Monoclinic HfPtO4 from first principles

HfPtO4 was derived from SnPtO4 (I41md; itself a constructed crystal) by replacing Sn by Hf, then relaxing it anew from a structure of space group C2/m.

How was it computed?
We optimised the atoms and lattice with plane-wave HSE06+D3 in VASP, keeping the symmetry. For comparison we relaxed it with r2SCAN+D3(BJ) (VASP).

Computing times, on virtual CPUs of a shared Intel Xeon server
Method | k-points | One run
HSE06+D3 (VASP) | 5×5×3 | 7 min on 16 CPUs
r2SCAN+D3(BJ) (VASP) | 8×8×5 | 3.5 min on 1 CPU
r2SCAN+rVV10 (VASP) | 8×8×5 | 6.1 min on 1 CPU
MS-PBEl (VASP) | 8×8×5 | 3.5 min on 1 CPU
sX-LDA (VASP) | 5×5×3 | 13 min on 16 CPUs
RPA@r2SCAN (VASP) | n/a | 36 min on 16 CPUs
HSE06+BSE (VASP) | 9×9×5 | 20 min on 16 CPUs
One run is the wall time to compute the 6-atom cell from scratch, at fixed geometry with those k-points, plus any analysis of its bands, orbitals and charges, which differs between methods. Semilocal runs correct the energies, forces and stresses of HSE06+D3 (VASP) and sX-LDA (VASP) for a coarse k-mesh, and a single run's time leaves them out. The time of a method with +BSE in its name includes its semilocal bands and screening, but not the run whose gap it borrows. The RPA's time for a cell covers about twenty starts of its program, on the primitive cell and several k-meshes, which count as one run.

A machine-learned potential finds that this structure, once disturbed, distorts and gains at least 59 meV per atom. Spin-orbit coupling is left out of the properties listed below, though the crystal holds Pt. HSE06+D3 (VASP): In tests on layered crystals, this functional mostly had a layer's own lattice within 1%, but put the layers 2 to 3% too far apart. The HSE06+D3 k-mesh is coarse, which can put its gap about 0.05 eV off.

Where are the atoms?
The crystal is monoclinic (C2/m). Its primitive cell in extended XYZ format, in Å:
6
Lattice="4.3542 -1.5937 -0.0403 4.3542 1.5937 -0.0403 -1.102 0 5.3028" pbc="T T T"
O 0.58 0 1.945
O 7.026 0 3.277
O 3.267 0 0.588
O 4.34 0 4.635
Hf 3.803 0 2.611
Pt 0 0 0

What is known of its stability?
At 0 K, rev-vdW-DF2 in the program VASP finds no imaginary vibration at the zone centre, though the machine-learned potential SevenNet-0+D3(BJ) finds it unstable, with imaginary vibration in a supercell of 48 atoms (down to 45i cm⁻¹). In HSE06+D3 another structure, of space group Cmmm, lies 196 meV/atom lower. The RPA's numerical error is about 5 meV per atom in a crystal with a clear gap and 15 in one without, or at times three times that, so it doesn't resolve smaller differences. Between two structures, the frozen 4f shell of Hf can add up to 5 meV per atom for each 1% by which their volumes differ. In RPA@r2SCAN (VASP), at the HSE06+D3 geometry, this crystal's formation energy from the elements is −1.912 eV/atom, and another structure, of space group Cmmm, lies 185 meV/atom lower.

What does the calculation predict?
Property | Method and value
Band gap (eV) | HSE06+D3 gives 3.18, r2SCAN+D3(BJ) gives 1.60
Formation energy (eV/atom) | r2SCAN+D3(BJ) gives −2.050
Volume per atom (Å³) | HSE06+D3 gives 12.24, r2SCAN+D3(BJ) gives 11.96
Harmonic-mean hole mass (m_e) | r2SCAN+D3(BJ) gives 1.62

In HSE06+D3 the gap is indirect. Excitons were added by the Bethe-Salpeter equation (HSE06+BSE, in VASP), on r2SCAN bands moved rigidly to the gap of HSE06+D3. In tests, such excitons' binding energies lay 10 to 90% above those of published calculations. The ions are held still. In a polar crystal their screening weakens the real binding, at times severalfold if it is well under 1 eV. HSE06's gap is often 1 to 3 eV too narrow in a wide-gap crystal, and about 1 eV in a thin film, which puts the excitons too low by as much, and an index up to 15% too high. In HSE06+BSE, the lowest direct exciton's binding energy is 1.44 eV and the lowest bright exciton's energy is 3.18 eV. The binding energy counts from the smallest direct gap, and that exciton is dark or weak.